Relaxed structures from a DFT study of Bi on Zr's site in ZrSiO4 (I41/amd)

They can include metastable forms and reference structures, such as a clean host or a free molecule. Learned potentials proposed many of the starting structures, and made any amorphous part.

A periodic cell (BiO168Si42Zr41, atomic moments summing to 0.9 μB), relaxed in r2SCAN:
252
Lattice="-13.2452 0 5.988 -6.6226 -13.2452 0 3.3113 3.3113 14.9701" pbc="T T T"
O -4.429 -8.278 0.363
Si -3.312 -4.968 0.748
O -6.622 -10.476 1.137
O -6.623 -12.866 1.188
O -9.93 -12.809 1.819
O -3.303 -6.183 1.829
O -3.315 -3.746 1.819
Zr -3.311 -1.655 2.246
Si -6.622 -11.649 2.259
Si -6.623 -4.906 2.257
O -1.222 -1.672 2.673
O -5.4 -1.638 2.673
O -7.877 -8.279 2.751
O -5.363 -8.279 2.751
O -12.028 -11.586 3.32
O -7.842 -11.61 3.326
O -7.843 -4.947 3.324
O -5.403 -4.946 3.323
Zr -9.938 -11.592 3.744
Zr -9.94 -4.963 3.744
Zr -3.308 -4.963 3.743
Si -6.621 -1.645 3.743
Si -6.62 -8.279 3.781
O -9.949 -9.5 4.178
O -9.951 -7.055 4.178
O -3.286 -7.056 4.178
O -9.933 -2.876 4.165
O -3.312 -2.874 4.167
O -3.311 -0.435 4.167
O -13.237 -9.501 4.814
O -6.619 -9.503 4.846
O -13.237 -7.06 4.814
O -6.62 -7.054 4.844
O -6.622 -2.867 4.814
O -6.623 -0.429 4.819
O -0.001 -0.444 4.815
Zr -13.246 -11.587 5.242
Zr -6.622 -11.597 5.249
Si -9.928 -8.278 5.245
Zr -13.246 -4.979 5.239
Zr -6.625 -4.959 5.246
Si -9.933 -1.659 5.239
Si -3.312 -1.655 5.239
O -17.772 -11.6 5.658
O -15.335 -11.588 5.668
O -11.154 -11.59 5.666
O -8.714 -11.588 5.666
O -11.156 -4.965 5.666
O -8.716 -4.966 5.666
O -4.532 -4.966 5.664
O -2.092 -4.964 5.665
O -15.285 -8.28 6.299
O -11.142 -8.279 6.321
O -8.708 -8.277 6.316
O -4.523 -8.28 6.315
O -11.153 -1.665 6.311
O -8.714 -1.656 6.313
O -4.532 -1.654 6.311
O -2.092 -1.655 6.312
Si -16.557 -11.59 6.738
Si -9.934 -11.588 6.737
Zr -13.22 -8.283 6.74
Si -9.936 -4.967 6.738
Si -3.313 -4.966 6.735
Zr -13.245 -1.685 6.736
Zr -6.623 -1.652 6.734
Zr -6.616 -8.278 6.753
O -13.238 -10.371 7.165
O -6.621 -10.374 7.17
O -13.239 -6.196 7.164
O -6.627 -6.183 7.167
O -13.246 -3.763 7.161
O -6.629 -3.744 7.159
O -6.623 0.437 7.163
O 0.001 0.434 7.162
O -16.547 -10.376 7.818
O -9.931 -10.369 7.811
O -9.934 -6.186 7.811
O -3.313 -6.187 7.806
O -9.935 -3.749 7.811
O -3.314 -3.746 7.806
O -9.936 0.433 7.808
O -3.311 0.439 7.808
Si -13.242 -11.591 8.236
Zr -16.522 -8.28 8.249
Zr -9.924 -8.277 8.238
Zr -3.306 -8.281 8.234
Si -13.244 -4.978 8.236
Si -6.629 -4.962 8.233
Zr -9.936 -1.657 8.234
Zr -3.312 -1.652 8.23
Si 0.001 1.651 8.238
O -14.445 -8.282 8.662
O -12.011 -8.28 8.666
O -7.837 -8.278 8.662
O -5.399 -8.28 8.662
O -12.024 -1.672 8.662
O -7.843 -1.653 8.656
O -5.405 -1.652 8.656
O -1.221 -1.655 8.655
O -18.647 -11.611 9.314
O -14.461 -11.591 9.309
O -12.023 -11.589 9.308
O -14.463 -4.971 9.308
O -12.026 -4.972 9.307
O -7.846 -4.962 9.307
O -5.41 -4.961 9.3
O -1.219 1.651 9.309
O 1.221 1.651 9.309
Zr -16.552 -11.594 9.732
Zr -9.932 -11.586 9.729
Si -13.23 -8.28 9.737
Si -6.618 -8.28 9.734
Zr -9.938 -4.965 9.732
Zr -3.318 -4.966 9.715
Si -13.246 -1.665 9.731
Si -6.624 -1.652 9.728
Si -0.002 -1.655 9.728
O -3.312 -0.43 10.146
O -16.532 -9.502 10.167
O -9.928 -9.495 10.156
O -9.929 -7.056 10.156
O -3.311 -7.063 10.152
O -9.933 -2.875 10.156
O -3.314 -2.869 10.151
O -9.932 -0.437 10.154
O -13.237 -9.499 10.808
O -6.623 -9.5 10.803
O -13.238 -7.06 10.806
O -6.621 -7.059 10.803
O -13.245 -2.881 10.805
O -6.624 -2.871 10.8
O -6.625 -0.432 10.801
O 0.003 -0.436 10.801
Si -16.546 -8.279 11.234
Si -9.93 -8.275 11.228
Si -3.311 -8.286 11.221
Zr -13.247 -4.968 11.227
Zr -6.631 -4.965 11.219
Si -9.935 -1.655 11.227
Si -3.313 -1.647 11.22
Zr -6.62 1.656 11.229
Zr 0.001 1.654 11.228
O -11.16 -4.965 11.648
O -4.539 -4.966 11.623
O -2.094 -4.967 11.623
O -17.773 -11.593 11.654
O -15.333 -11.594 11.653
O -8.722 -4.963 11.652
O 2.093 1.648 11.65
O -4.529 1.665 11.65
O -2.09 1.665 11.65
O -15.329 -8.279 12.309
O -11.151 -8.275 12.299
O -8.712 -8.274 12.301
O -4.534 -8.304 12.289
O -11.155 -1.653 12.299
O -8.716 -1.653 12.3
O -4.536 -1.63 12.288
O -2.089 -1.631 12.288
Zr -13.239 -8.279 12.728
Zr -6.624 -8.282 12.725
Si -9.944 -4.962 12.722
Si -3.316 -4.967 12.689
Zr -13.246 -1.658 12.722
Zr 0.002 -1.653 12.723
Zr -6.627 -1.649 12.722
Si -9.931 1.653 12.725
Si -3.31 1.673 12.721
O -13.244 -10.368 13.15
O -6.623 -10.372 13.148
O -13.247 -6.187 13.146
O -6.643 -6.185 13.142
O -13.247 -3.747 13.146
O -6.643 -3.744 13.141
O -6.623 0.44 13.148
O 0.001 0.437 13.147
O -3.314 -6.227 13.715
O -3.314 -3.707 13.715
O -16.554 -10.372 13.796
O -9.933 -10.353 13.793
O -9.95 -6.182 13.793
O -9.951 -3.742 13.793
O -9.932 0.435 13.798
O -3.311 0.457 13.795
Zr -9.933 -8.264 14.221
Zr -3.311 -8.312 14.208
Si -13.254 -4.967 14.216
Si -6.68 -4.965 14.208
Zr -9.936 -1.656 14.221
Zr -3.312 -1.62 14.204
Si -6.622 1.658 14.222
Si 0 1.655 14.221
O -14.462 -8.28 14.648
O -12.025 -8.276 14.646
O -7.844 -8.272 14.649
O -5.408 -8.287 14.639
O -12.028 -1.654 14.643
O -7.845 -1.657 14.647
O -5.408 -1.645 14.637
O -1.215 -1.646 14.639
O -14.472 -4.967 15.285
O -12.039 -4.966 15.293
O -7.897 -4.964 15.278
O -5.506 -4.965 15.33
O 1.22 1.647 15.293
O -7.841 1.655 15.294
O -5.402 1.663 15.293
O -1.219 1.664 15.293
Si -13.243 -8.28 15.72
Si -6.622 -8.276 15.719
Zr -9.959 -4.961 15.719
Bi -3.311 -4.969 15.716
Si -6.623 -1.655 15.717
Zr -9.932 1.652 15.717
Zr -3.31 1.686 15.718
O -16.554 -9.504 16.136
O -9.935 -9.482 16.143
O -9.942 -7.049 16.145
O -9.942 -2.873 16.143
O -3.312 -2.769 16.106
O -9.935 -0.437 16.142
O -3.312 -0.38 16.155
O -13.24 -9.499 16.791
O -13.246 -7.06 16.79
O -6.631 -7.062 16.799
O -13.249 -2.874 16.788
O -6.63 -2.87 16.798
O -6.62 -0.434 16.788
Si -9.936 -8.266 17.219
Zr -13.251 -4.967 17.209
Zr -6.653 -4.966 17.229
Si -9.937 -1.655 17.216
Zr -6.619 1.655 17.216
O -11.161 -4.966 17.644
O -8.726 -4.966 17.638
O -8.712 1.647 17.638
O -4.531 1.673 17.643
O -15.334 -8.303 18.278
O -11.155 -8.274 18.291
O -11.155 -1.658 18.288
O -8.716 -1.656 18.287
Zr -13.243 -8.283 18.713
Si -9.94 -4.969 18.715
Si -9.932 1.639 18.709
O -13.232 -6.188 19.132
O -13.232 -3.747 19.131
O -6.622 2.872 19.138
O -9.933 0.42 19.782
O -9.933 2.855 19.784
Si -13.191 -4.967 20.198
O -12.024 -1.661 20.636

A periodic cell (BiO64Si16Zr15, charge +1), relaxed in HSE06:
96
Lattice="6.6226 -6.6226 5.988 6.6226 6.6226 5.988 -6.6226 -6.6226 5.988" pbc="T T T"
O -1.215 -1.657 2.664
O 1.215 -1.657 2.665
Si 0 -1.657 3.742
Zr 3.313 1.656 3.741
O 3.327 -2.873 4.162
O 3.327 -0.44 4.162
O 0 -2.871 4.819
O 0 -0.442 4.819
Zr -0.001 -4.966 5.246
Si 3.315 -1.656 5.226
O -4.531 -4.966 5.658
O -2.097 -4.965 5.658
O 2.098 -4.965 5.657
O 4.532 -4.966 5.658
O 2.098 1.651 5.657
O 4.532 1.653 5.658
O 2.116 -1.657 6.317
O 4.53 -1.656 6.344
Si -3.313 -4.966 6.736
Si 3.313 -4.966 6.736
Zr -0.001 -1.657 6.726
Bi 6.624 -1.657 6.735
Si 3.313 1.653 6.735
Zr 6.624 4.966 6.746
O 6.623 -3.75 7.128
O 6.623 0.437 7.128
O 0.001 -6.183 7.155
O 6.623 -6.163 7.154
O 0.001 -3.746 7.154
O 6.623 2.85 7.155
O -3.314 -6.182 7.814
O 3.315 -6.182 7.814
O -3.313 -3.748 7.814
O 3.313 -3.748 7.814
O 3.313 0.435 7.813
O 3.315 2.869 7.813
Zr -3.313 -8.28 8.223
Zr 3.313 -8.28 8.227
Si 0 -4.965 8.227
Si 6.623 -4.965 8.246
Si 6.623 1.652 8.246
Zr 3.278 -1.656 8.255
O 5.412 -1.657 8.644
O 7.834 -1.656 8.645
O -1.217 -8.279 8.651
O 1.217 -8.279 8.651
O -1.21 -1.657 8.651
O 1.211 -1.657 8.651
O -1.212 -4.966 9.309
O 1.213 -4.965 9.309
O 5.406 -4.952 9.309
O 7.84 -4.953 9.31
O 5.406 1.64 9.309
O 7.84 1.64 9.31
Si 0 -8.279 9.712
Zr 3.31 -4.966 9.732
Si 0 -1.657 9.73
Si 6.623 -1.656 9.748
Zr 3.31 1.654 9.731
Zr 9.936 1.654 9.728
O 3.297 -9.497 10.15
O 3.297 -7.062 10.15
O 3.309 -2.869 10.151
O 9.936 -2.869 10.151
O 3.309 -0.444 10.151
O 9.937 -0.444 10.151
O 0 -9.491 10.815
O 0 -7.068 10.815
O 0 -2.867 10.809
O 6.623 -2.874 10.809
O 0 -0.446 10.809
O 6.623 -0.439 10.809
Zr 0.001 -11.623 11.205
Si 3.308 -8.279 11.213
Zr 6.622 -4.97 11.236
Zr 0.001 -4.935 11.206
Si 3.309 -1.656 11.233
Si 9.937 -1.657 11.233
O 2.091 -4.97 11.647
O 4.526 -4.971 11.646
O 2.094 -8.279 12.331
O 4.507 -8.279 12.305
O 2.089 -1.656 12.305
O 4.527 -1.656 12.304
O 8.719 -1.656 12.305
O 11.156 -1.656 12.306
Si 3.31 -4.97 12.724
Zr 6.622 -1.657 12.724
O 6.623 -6.19 13.143
O 6.623 -3.752 13.143
O 3.309 -6.189 13.801
O 3.308 -3.753 13.802
Zr 3.345 -8.279 14.24
Si 6.623 -4.971 14.215
O 5.41 -4.97 15.297
O 7.836 -4.97 15.296

A periodic cell (BiO64Si16Zr15, charge -1), relaxed in HSE06:
96
Lattice="6.6226 -6.6226 5.988 6.6226 6.6226 5.988 -6.6226 -6.6226 5.988" pbc="T T T"
O -1.218 -1.66 2.677
O 1.229 -1.661 2.678
Si 0.005 -1.661 3.741
Zr 3.32 1.652 3.742
O 3.296 -2.877 4.15
O 3.297 -0.446 4.15
O 0.004 -2.884 4.805
O 0.006 -0.438 4.805
Si 3.242 -1.661 5.226
Zr 0.006 -4.966 5.251
O -4.516 -4.974 5.652
O -2.089 -4.969 5.665
O 2.101 -4.969 5.665
O 4.528 -4.974 5.652
O 2.101 1.646 5.664
O 4.528 1.651 5.652
O 2.016 -1.662 6.283
O 4.38 -1.662 6.355
Si -3.308 -4.971 6.736
Si 3.32 -4.97 6.735
Zr 0.005 -1.661 6.739
Bi 6.629 -1.661 6.735
Si 3.319 1.647 6.735
Zr 6.628 4.961 6.732
O 6.629 -3.909 7.117
O 0.005 -3.757 7.15
O 6.631 0.588 7.116
O 6.628 -6.272 7.187
O 0.006 -6.183 7.17
O 6.627 2.951 7.189
O -3.311 -6.19 7.806
O 3.322 -6.189 7.806
O -3.303 -3.763 7.82
O 3.314 -3.762 7.819
O 3.314 0.439 7.819
O 3.321 2.866 7.806
Zr -3.311 -8.285 8.22
Zr 3.323 -8.285 8.221
Si 0.006 -4.963 8.236
Si 6.628 -5.047 8.245
Zr 3.313 -1.661 8.237
Si 6.629 1.725 8.246
O -1.22 -8.283 8.608
O 1.231 -8.286 8.608
O -1.211 -1.662 8.658
O 1.222 -1.662 8.658
O 5.343 -1.661 8.81
O 7.914 -1.661 8.81
O 5.413 -4.993 9.321
O 7.844 -4.994 9.32
O -1.22 -4.939 9.296
O 1.232 -4.938 9.295
O 5.412 1.669 9.32
O 7.844 1.672 9.321
Si 0.005 -8.284 9.677
Zr 3.314 -4.97 9.73
Si 0.006 -1.662 9.73
Zr 3.314 1.647 9.729
Zr 9.943 1.648 9.729
Si 6.628 -1.661 9.783
O 3.341 -9.5 10.138
O 3.335 -7.068 10.139
O 3.284 -2.887 10.163
O 9.973 -2.887 10.163
O 3.283 -0.436 10.164
O 9.974 -0.436 10.164
O 0.004 -9.569 10.649
O 0.007 -6.999 10.649
O 0.005 -2.878 10.802
O 0.006 -0.445 10.802
O 6.629 -2.887 10.851
O 6.628 -0.436 10.852
Zr 0.006 -11.599 11.221
Si 3.392 -8.284 11.214
Zr 0.006 -4.969 11.222
Zr 6.628 -4.979 11.24
Si 3.308 -1.661 11.224
Si 9.949 -1.661 11.224
O 2.107 -4.969 11.64
O 4.534 -4.979 11.653
O 2.253 -8.289 12.342
O 4.617 -8.281 12.271
O 2.101 -1.662 12.309
O 4.528 -1.661 12.289
O 8.729 -1.661 12.289
O 11.155 -1.662 12.309
Si 3.314 -4.976 12.724
Zr 6.628 -1.662 12.724
O 6.63 -6.189 13.138
O 6.627 -3.762 13.158
O 3.316 -6.184 13.806
O 3.314 -3.757 13.794
Zr 3.322 -8.285 14.225
Si 6.628 -4.982 14.224
O 5.402 -5.008 15.283
O 7.854 -5.005 15.284

A periodic cell (BiO64Si16Zr15, net moment 1 μB), relaxed in HSE06:
96
Lattice="6.6226 -6.6226 5.988 6.6226 6.6226 5.988 -6.6226 -6.6226 5.988" pbc="T T T"
O -1.212 -1.661 2.67
O 1.224 -1.662 2.672
Si 0.005 -1.662 3.743
Zr 3.317 1.651 3.742
O 3.311 -2.876 4.156
O 3.31 -0.445 4.156
O 0.005 -2.88 4.814
O 0.005 -0.444 4.814
Zr 0.005 -4.969 5.249
Si 3.278 -1.661 5.226
O -4.52 -4.975 5.655
O -2.091 -4.969 5.663
O 2.102 -4.968 5.663
O 4.532 -4.975 5.655
O 2.102 1.646 5.663
O 4.531 1.651 5.655
O 2.069 -1.662 6.304
O 4.447 -1.66 6.35
Si -3.308 -4.971 6.737
Si 3.32 -4.97 6.736
Zr 0.004 -1.662 6.733
Bi 6.63 -1.662 6.736
Si 3.319 1.647 6.737
Zr 6.628 4.961 6.74
O 6.629 -3.844 7.123
O 6.629 0.52 7.123
O 0.005 -6.185 7.164
O 6.629 -6.221 7.169
O 0.005 -3.755 7.155
O 6.628 2.898 7.169
O -3.309 -6.188 7.81
O 3.32 -6.188 7.809
O -3.304 -3.759 7.817
O 3.316 -3.758 7.817
O 3.315 0.435 7.818
O 3.321 2.864 7.81
Zr -3.309 -8.284 8.224
Zr 3.321 -8.284 8.224
Si 0.006 -4.967 8.233
Si 6.628 -5.013 8.248
Zr 3.298 -1.661 8.247
Si 6.628 1.689 8.247
O -1.215 -8.284 8.63
O 1.226 -8.283 8.63
O -1.207 -1.661 8.655
O 1.217 -1.661 8.655
O 5.379 -1.662 8.732
O 7.878 -1.663 8.732
O -1.213 -4.956 9.304
O 1.224 -4.956 9.304
O 5.413 -4.979 9.317
O 7.844 -4.979 9.317
O 5.413 1.655 9.317
O 7.843 1.656 9.317
Si 0.006 -8.284 9.697
Zr 3.316 -4.971 9.73
Si 0.005 -1.662 9.731
Zr 3.316 1.649 9.731
Zr 9.94 1.65 9.73
Si 6.629 -1.662 9.766
O 3.323 -9.5 10.143
O 3.324 -7.067 10.143
O 3.3 -2.88 10.157
O 9.957 -2.88 10.158
O 3.3 -0.443 10.158
O 9.956 -0.443 10.157
O 0.007 -9.535 10.731
O 0.006 -7.034 10.73
O 0.005 -2.874 10.806
O 6.628 -2.883 10.832
O 0.006 -0.449 10.806
O 6.629 -0.441 10.832
Zr 0.006 -11.615 11.215
Si 3.356 -8.284 11.212
Zr 0.006 -4.955 11.216
Zr 6.629 -4.977 11.238
Si 3.311 -1.661 11.229
Si 9.945 -1.661 11.228
O 2.103 -4.971 11.643
O 4.532 -4.977 11.652
O 2.188 -8.283 12.337
O 4.564 -8.285 12.291
O 2.099 -1.661 12.307
O 4.529 -1.661 12.297
O 8.727 -1.662 12.297
O 11.158 -1.661 12.306
Si 3.314 -4.976 12.725
Zr 6.628 -1.662 12.725
O 6.628 -6.191 13.143
O 6.628 -3.76 13.152
O 3.319 -6.188 13.806
O 3.313 -3.758 13.798
Zr 3.336 -8.285 14.234
Si 6.628 -4.978 14.221
O 5.41 -4.99 15.292
O 7.846 -4.99 15.292

A periodic cell (BiO64Si16Zr15, charge +1), relaxed in DD-RSH-CAM:
96
Lattice="6.6226 -6.6226 5.988 6.6226 6.6226 5.988 -6.6226 -6.6226 5.988" pbc="T T T"
O -1.206 -1.657 2.663
O 1.207 -1.657 2.664
Si 0 -1.657 3.742
Zr 3.313 1.656 3.743
O 3.326 -2.865 4.161
O 3.326 -0.447 4.161
O 0 -2.863 4.821
O 0 -0.451 4.82
Zr 0.001 -4.967 5.247
Si 3.318 -1.656 5.225
O -4.524 -4.967 5.658
O -2.105 -4.966 5.658
O 2.105 -4.966 5.658
O 4.525 -4.966 5.659
O 2.105 1.652 5.658
O 4.524 1.653 5.659
O 2.129 -1.656 6.319
O 4.53 -1.656 6.338
Si -3.313 -4.966 6.735
Si 3.314 -4.966 6.736
Zr 0.001 -1.655 6.725
Bi 6.622 -1.658 6.737
Si 3.313 1.653 6.736
Zr 6.623 4.967 6.748
O 6.624 -3.751 7.133
O 6.623 0.438 7.133
O 0 -6.175 7.155
O 6.624 -6.15 7.153
O 0 -3.753 7.155
O 6.623 2.836 7.152
O -3.313 -6.174 7.814
O 3.313 -6.174 7.813
O -3.312 -3.756 7.813
O 3.313 -3.755 7.813
O 3.313 0.442 7.813
O 3.314 2.861 7.814
Zr -3.313 -8.279 8.225
Zr 3.314 -8.279 8.224
Si 0.001 -4.965 8.227
Si 6.623 -4.962 8.247
Si 6.623 1.648 8.247
Zr 3.28 -1.657 8.252
O 5.418 -1.656 8.643
O 7.827 -1.656 8.642
O -1.209 -8.279 8.653
O 1.21 -8.279 8.653
O -1.203 -1.657 8.65
O 1.204 -1.657 8.651
O -1.205 -4.965 9.308
O 1.206 -4.965 9.309
O 5.414 -4.953 9.31
O 7.833 -4.954 9.31
O 5.413 1.64 9.31
O 7.832 1.64 9.31
Si 0 -8.279 9.715
Zr 3.312 -4.967 9.728
Si 0 -1.657 9.729
Si 6.623 -1.657 9.744
Zr 3.31 1.654 9.729
Zr 9.936 1.654 9.732
O 3.297 -9.488 10.149
O 3.297 -7.07 10.149
O 3.309 -2.861 10.151
O 9.937 -2.861 10.151
O 3.309 -0.452 10.151
O 9.937 -0.452 10.151
O 0.001 -9.483 10.817
O 0.001 -7.076 10.818
O 0 -2.859 10.809
O 6.623 -2.866 10.807
O 0 -0.454 10.809
O 6.623 -0.448 10.806
Zr -0.001 -11.623 11.207
Si 3.305 -8.279 11.213
Zr 6.623 -4.97 11.234
Zr -0.001 -4.935 11.205
Si 3.309 -1.656 11.233
Si 9.937 -1.656 11.233
O 2.099 -4.969 11.646
O 4.517 -4.97 11.646
O 2.094 -8.279 12.326
O 4.493 -8.279 12.308
O 2.097 -1.657 12.305
O 4.519 -1.656 12.305
O 8.727 -1.657 12.305
O 11.149 -1.657 12.304
Si 3.31 -4.97 12.724
Zr 6.623 -1.657 12.723
O 6.623 -6.182 13.143
O 6.623 -3.761 13.143
O 3.31 -6.18 13.801
O 3.309 -3.762 13.802
Zr 3.344 -8.279 14.242
Si 6.623 -4.971 14.215
O 5.418 -4.97 15.297
O 7.828 -4.97 15.297

A periodic cell (BiO64Si16Zr15, charge -1), relaxed in DD-RSH-CAM:
96
Lattice="6.6226 -6.6226 5.988 6.6226 6.6226 5.988 -6.6226 -6.6226 5.988" pbc="T T T"
O -1.21 -1.66 2.678
O 1.222 -1.661 2.679
Si 0.005 -1.661 3.741
Zr 3.32 1.652 3.742
O 3.292 -2.869 4.151
O 3.293 -0.454 4.151
O 0.004 -2.877 4.805
O 0.006 -0.446 4.804
Si 3.236 -1.661 5.227
Zr 0.005 -4.965 5.251
O -4.509 -4.974 5.653
O -2.096 -4.969 5.665
O 2.108 -4.969 5.665
O 4.52 -4.974 5.652
O 2.108 1.646 5.664
O 4.52 1.651 5.653
O 2.016 -1.662 6.281
O 4.367 -1.662 6.354
Si -3.308 -4.971 6.736
Si 3.319 -4.971 6.736
Zr 0.005 -1.661 6.739
Bi 6.629 -1.661 6.734
Si 3.319 1.647 6.735
Zr 6.628 4.961 6.733
O 6.629 -3.922 7.117
O 6.631 0.6 7.117
O 6.628 -6.273 7.189
O 0.006 -6.175 7.17
O 0.006 -3.764 7.15
O 6.627 2.951 7.191
O -3.311 -6.183 7.806
O 3.322 -6.182 7.806
O -3.303 -3.771 7.819
O 3.315 -3.77 7.819
O 3.315 0.447 7.818
O 3.321 2.858 7.806
Zr -3.312 -8.285 8.218
Zr 3.324 -8.285 8.22
Si 6.628 -5.053 8.244
Si 0.006 -4.963 8.236
Zr 3.313 -1.661 8.238
Si 6.629 1.731 8.245
O -1.212 -8.283 8.605
O 1.223 -8.285 8.605
O -1.204 -1.662 8.659
O 1.215 -1.662 8.659
O 5.351 -1.662 8.814
O 7.906 -1.661 8.814
O 5.421 -4.997 9.32
O 7.836 -4.998 9.32
O -1.212 -4.941 9.295
O 1.224 -4.94 9.295
O 5.42 1.673 9.32
O 7.837 1.676 9.321
Si 0.006 -8.284 9.673
Zr 3.314 -4.97 9.731
Si 0.006 -1.662 9.73
Zr 3.314 1.647 9.729
Zr 9.943 1.647 9.728
Si 6.628 -1.661 9.787
O 3.344 -9.493 10.139
O 3.339 -7.076 10.139
O 3.285 -2.879 10.163
O 9.971 -2.879 10.164
O 3.284 -0.444 10.164
O 9.972 -0.443 10.164
O 0.004 -9.562 10.646
O 0.007 -7.006 10.645
O 0.005 -2.871 10.8
O 0.006 -0.452 10.8
O 6.629 -2.88 10.854
O 6.628 -0.443 10.855
Zr 0.005 -11.599 11.22
Si 3.397 -8.284 11.214
Zr 0.006 -4.969 11.22
Zr 6.628 -4.98 11.242
Si 3.308 -1.662 11.224
Si 9.949 -1.661 11.224
O 2.114 -4.969 11.641
O 4.526 -4.978 11.653
O 2.266 -8.289 12.342
O 4.617 -8.282 12.269
O 2.108 -1.662 12.308
O 4.52 -1.661 12.289
O 8.737 -1.661 12.289
O 11.148 -1.662 12.309
Si 3.315 -4.975 12.724
Zr 6.628 -1.662 12.724
O 6.63 -6.182 13.139
O 6.628 -3.77 13.158
O 3.316 -6.177 13.806
O 3.314 -3.764 13.794
Zr 3.322 -8.284 14.226
Si 6.628 -4.982 14.223
O 5.41 -5.006 15.283
O 7.846 -5.004 15.283

A periodic cell (BiO64Si16Zr15, net moment 1 μB), relaxed in DD-RSH-CAM:
96
Lattice="6.6226 -6.6226 5.988 6.6226 6.6226 5.988 -6.6226 -6.6226 5.988" pbc="T T T"
O -1.205 -1.662 2.672
O 1.217 -1.662 2.672
Si 0.006 -1.662 3.743
Zr 3.321 1.653 3.743
O 3.312 -2.87 4.159
O 3.311 -0.453 4.159
O 0.005 -2.873 4.813
O 0.005 -0.45 4.813
Si 3.279 -1.662 5.23
Zr 0.006 -4.969 5.251
O -4.513 -4.972 5.657
O -2.098 -4.969 5.662
O 2.109 -4.969 5.662
O 4.524 -4.973 5.657
O 2.109 1.646 5.662
O 4.525 1.649 5.657
O 2.073 -1.662 6.303
O 4.451 -1.66 6.349
Si -3.307 -4.971 6.736
Si 3.318 -4.972 6.737
Zr 0.007 -1.662 6.733
Bi 6.626 -1.663 6.737
Si 3.318 1.648 6.737
Zr 6.628 4.961 6.74
O 6.629 -3.839 7.123
O 6.628 0.516 7.123
O 0.006 -6.178 7.164
O 6.629 -6.217 7.171
O 0.005 -3.761 7.154
O 6.628 2.893 7.17
O -3.309 -6.181 7.811
O 3.32 -6.181 7.811
O -3.306 -3.765 7.816
O 3.318 -3.766 7.816
O 3.317 0.442 7.817
O 3.321 2.857 7.812
Zr -3.31 -8.284 8.223
Zr 3.322 -8.284 8.223
Si 0.006 -4.967 8.232
Si 6.628 -5.01 8.243
Zr 3.295 -1.663 8.247
Si 6.628 1.687 8.243
O -1.209 -8.285 8.627
O 1.22 -8.284 8.627
O -1.2 -1.661 8.656
O 1.212 -1.661 8.656
O 5.389 -1.661 8.73
O 7.867 -1.662 8.729
O -1.205 -4.956 9.304
O 1.216 -4.956 9.304
O 5.42 -4.979 9.314
O 7.837 -4.978 9.314
O 5.42 1.655 9.314
O 7.836 1.655 9.314
Si 0.006 -8.284 9.691
Zr 3.314 -4.97 9.73
Si 0.006 -1.662 9.731
Zr 3.314 1.647 9.731
Zr 9.943 1.646 9.732
Si 6.628 -1.662 9.769
O 3.322 -9.491 10.148
O 3.323 -7.077 10.149
O 3.3 -2.872 10.157
O 9.957 -2.873 10.157
O 3.3 -0.451 10.157
O 9.956 -0.451 10.157
O 0.006 -9.523 10.731
O 0.006 -7.046 10.731
O 0.005 -2.867 10.806
O 6.628 -2.876 10.834
O 0.006 -0.455 10.805
O 6.629 -0.448 10.833
Zr 0.005 -11.617 11.215
Si 3.355 -8.284 11.22
Zr 0.006 -4.951 11.213
Zr 6.628 -4.977 11.237
Si 3.311 -1.661 11.228
Si 9.946 -1.662 11.228
O 2.109 -4.973 11.645
O 4.525 -4.976 11.65
O 2.182 -8.283 12.339
O 4.562 -8.284 12.292
O 2.106 -1.661 12.308
O 4.521 -1.661 12.298
O 8.736 -1.662 12.298
O 11.151 -1.662 12.308
Si 3.316 -4.974 12.724
Zr 6.629 -1.661 12.724
O 6.628 -6.184 13.141
O 6.629 -3.768 13.151
O 3.317 -6.18 13.804
O 3.313 -3.766 13.799
Zr 3.339 -8.284 14.236
Si 6.629 -4.979 14.22
O 5.418 -4.989 15.292
O 7.839 -4.989 15.293
